Relaxed structures: Sn

In pure Sn, one Sn atom in 32 was replaced by Ni, Cu or Te. All runs used one cell of 32 atoms, in which the atoms and the lattice relaxed.

Sn (Fd-3m), relaxed in optB86b-vdW (VASP):
{"group": "Fd-3m", "origin": 2, "cell": {"a": 6.596}, "sites": [["Sn", "8a", 0.125, 0.125, 0.125]]}

Sn (Fd-3m), relaxed in BEEF-vdW (VASP):
{"group": "Fd-3m", "origin": 2, "cell": {"a": 6.72}, "sites": [["Sn", "8a", 0.125, 0.125, 0.125]]}

Sn (Fd-3m), relaxed in r2SCAN+rVV10 (our DFT code):
{"group": "Fd-3m", "origin": 2, "cell": {"a": 6.534}, "sites": [["Sn", "8a", 0.125, 0.125, 0.125]]}

Ni substituting for Sn in Sn (Fd-3m), 1 in 32, relaxed in r2SCAN (our DFT code):
{"group": "I-43m", "cell": {"a": 13.022}, "sites": [["Ni", "2a", 0, 0, 0], ["Sn", "6b", 0, 0, 0.5], ["Sn", "8c", 0.1094, 0.1094, 0.8906], ["Sn", "24g", 0.0029, 0.246, 0.754], ["Sn", "24g", 0.1262, 0.1262, 0.3736]]}

Ni substituting for Sn in Sn (Fd-3m), 1 in 32, relaxed in PBEsol (our DFT code):
{"group": "I-43m", "cell": {"a": 12.965}, "sites": [["Ni", "2a", 0, 0, 0], ["Sn", "6b", 0, 0, 0.5], ["Sn", "8c", 0.1085, 0.1085, 0.8915], ["Sn", "24g", 0.0039, 0.2458, 0.7542], ["Sn", "24g", 0.1261, 0.1261, 0.3733]]}

Ni substituting for Sn in Sn (Fd-3m), 1 in 32, relaxed in BEEF-vdW (VASP):
{"group": "I-43m", "cell": {"a": 13.325}, "sites": [["Ni", "2a", 0, 0, 0], ["Sn", "6b", 0, 0, 0.5], ["Sn", "8c", 0.1091, 0.1091, 0.8909], ["Sn", "24g", 0.003, 0.2459, 0.7541], ["Sn", "24g", 0.1263, 0.1263, 0.3735]]}

Ni substituting for Sn in Sn (Fd-3m), 1 in 32, relaxed in r2SCAN+rVV10 (our DFT code):
{"group": "I-43m", "cell": {"a": 12.954}, "sites": [["Ni", "2a", 0, 0, 0], ["Sn", "6b", 0, 0, 0.5], ["Sn", "8c", 0.1093, 0.1093, 0.8907], ["Sn", "24g", 0.0033, 0.246, 0.754], ["Sn", "24g", 0.1262, 0.1262, 0.3735]]}

Ni substituting for Sn in Sn (Fd-3m), 1 in 32, relaxed in HSE06 (our DFT code):
{"group": "I-43m", "cell": {"a": 13.007}, "sites": [["Ni", "2a", 0, 0, 0], ["Sn", "6b", 0, 0, 0.5], ["Sn", "8c", 0.11, 0.11, 0.89], ["Sn", "24g", 0.0021, 0.2462, 0.7538], ["Sn", "24g", 0.1262, 0.1262, 0.3737]]}

Ni substituting for Sn in Sn (Fd-3m), 1 in 32, relaxed in LDA (CP2K):
{"group": "I-43m", "cell": {"a": 12.723}, "sites": [["Ni", "2a", 0, 0, 0], ["Sn", "6b", 0, 0, 0.5], ["Sn", "8c", 0.1097, 0.1097, 0.8903], ["Sn", "24g", 0.0028, 0.2461, 0.7539], ["Sn", "24g", 0.1262, 0.1262, 0.3736]]}

Cu substituting for Sn in Sn (Fd-3m), 1 in 32, relaxed in r2SCAN (our DFT code):
{"group": "I-43m", "cell": {"a": 13.038}, "sites": [["Cu", "2a", 0, 0, 0], ["Sn", "6b", 0, 0, 0.5], ["Sn", "8c", 0.1116, 0.1116, 0.8884], ["Sn", "24g", 0.0038, 0.2466, 0.7534], ["Sn", "24g", 0.1258, 0.1258, 0.3734]]}

Cu substituting for Sn in Sn (Fd-3m), 1 in 32, relaxed in PBEsol (our DFT code):
{"group": "I-43m", "cell": {"a": 12.979}, "sites": [["Cu", "2a", 0, 0, 0], ["Sn", "6b", 0, 0, 0.5], ["Sn", "8c", 0.111, 0.111, 0.889], ["Sn", "24g", 0.0044, 0.2465, 0.7535], ["Sn", "24g", 0.1258, 0.1258, 0.3731]]}

Cu substituting for Sn in Sn (Fd-3m), 1 in 32, relaxed in BEEF-vdW (VASP):
{"group": "I-43m", "cell": {"a": 13.346}, "sites": [["Cu", "2a", 0, 0, 0], ["Sn", "6b", 0, 0, 0.5], ["Sn", "8c", 0.112, 0.112, 0.888], ["Sn", "24g", 0.0038, 0.2468, 0.7532], ["Sn", "24g", 0.1257, 0.1257, 0.3732]]}

Cu substituting for Sn in Sn (Fd-3m), 1 in 32, relaxed in r2SCAN+rVV10 (our DFT code):
{"group": "I-43m", "cell": {"a": 12.969}, "sites": [["Cu", "2a", 0, 0, 0], ["Sn", "6b", 0, 0, 0.5], ["Sn", "8c", 0.1114, 0.1114, 0.8886], ["Sn", "24g", 0.004, 0.2465, 0.7535], ["Sn", "24g", 0.1258, 0.1258, 0.3733]]}

Cu substituting for Sn in Sn (Fd-3m), 1 in 32, relaxed in HSE06 (our DFT code):
{"group": "I-43m", "cell": {"a": 13.03}, "sites": [["Cu", "2a", 0, 0, 0], ["Sn", "6b", 0, 0, 0.5], ["Sn", "8c", 0.1128, 0.1128, 0.8872], ["Sn", "24g", 0.0033, 0.247, 0.753], ["Sn", "24g", 0.1256, 0.1256, 0.3734]]}

Cu substituting for Sn in Sn (Fd-3m), 1 in 32, relaxed in LDA (CP2K):
{"group": "I-43m", "cell": {"a": 12.742}, "sites": [["Cu", "2a", 0, 0, 0], ["Sn", "6b", 0, 0, 0.5], ["Sn", "8c", 0.1123, 0.1123, 0.8877], ["Sn", "24g", 0.0034, 0.2468, 0.7532], ["Sn", "24g", 0.1257, 0.1257, 0.3734]]}

Te substituting for Sn in Sn (Fd-3m), 1 in 32, relaxed in r2SCAN (our DFT code):
{"group": "I-43m", "cell": {"a": 13.214}, "sites": [["Sn", "6b", 0, 0, 0.5], ["Sn", "8c", 0.1313, 0.1313, 0.8687], ["Sn", "24g", 0.0021, 0.2513, 0.2513], ["Sn", "24g", 0.1242, 0.3752, 0.6248], ["Te", "2a", 0, 0, 0]]}

Te substituting for Sn in Sn (Fd-3m), 1 in 32, relaxed in PBEsol (our DFT code):
{"group": "I-43m", "cell": {"a": 13.151}, "sites": [["Sn", "6b", 0, 0, 0.5], ["Sn", "8c", 0.1311, 0.1311, 0.8689], ["Sn", "24g", 0.0024, 0.2512, 0.2512], ["Sn", "24g", 0.1241, 0.375, 0.625], ["Te", "2a", 0, 0, 0]]}

Te substituting for Sn in Sn (Fd-3m), 1 in 32, relaxed in optB86b-vdW (VASP):
{"group": "I-43m", "cell": {"a": 13.267}, "sites": [["Sn", "6b", 0, 0, 0.5], ["Sn", "8c", 0.1312, 0.1312, 0.8688], ["Sn", "24g", 0.0026, 0.2512, 0.2512], ["Sn", "24g", 0.1239, 0.375, 0.625], ["Te", "2a", 0, 0, 0]]}

Te substituting for Sn in Sn (Fd-3m), 1 in 32, relaxed in BEEF-vdW (VASP):
{"group": "I-43m", "cell": {"a": 13.52}, "sites": [["Sn", "6b", 0, 0, 0.5], ["Sn", "8c", 0.1307, 0.1307, 0.8693], ["Sn", "24g", 0.0029, 0.2512, 0.2512], ["Sn", "24g", 0.1239, 0.3749, 0.6251], ["Te", "2a", 0, 0, 0]]}

Te substituting for Sn in Sn (Fd-3m), 1 in 32, relaxed in r2SCAN+rVV10 (our DFT code):
{"group": "I-43m", "cell": {"a": 13.141}, "sites": [["Sn", "6b", 0, 0, 0.5], ["Sn", "8c", 0.1314, 0.1314, 0.8686], ["Sn", "24g", 0.0021, 0.2512, 0.2512], ["Sn", "24g", 0.1241, 0.3751, 0.6249], ["Te", "2a", 0, 0, 0]]}

Te substituting for Sn in Sn (Fd-3m), 1 in 32, relaxed in HSE06 (our DFT code):
{"group": "I-43m", "cell": {"a": 13.193}, "sites": [["Sn", "6b", 0, 0, 0.5], ["Sn", "8c", 0.1312, 0.1312, 0.8688], ["Sn", "24g", 0.0019, 0.2513, 0.2513], ["Sn", "24g", 0.1243, 0.3752, 0.6248], ["Te", "2a", 0, 0, 0]]}

Te substituting for Sn in Sn (Fd-3m), 1 in 32, relaxed in LDA (CP2K):
{"group": "I-43m", "cell": {"a": 12.901}, "sites": [["Sn", "6b", 0, 0, 0.5], ["Sn", "8c", 0.1325, 0.1325, 0.8676], ["Sn", "24g", 0.002, 0.2515, 0.2515], ["Sn", "24g", 0.1243, 0.3752, 0.6248], ["Te", "2a", 0, 0, 0]]}
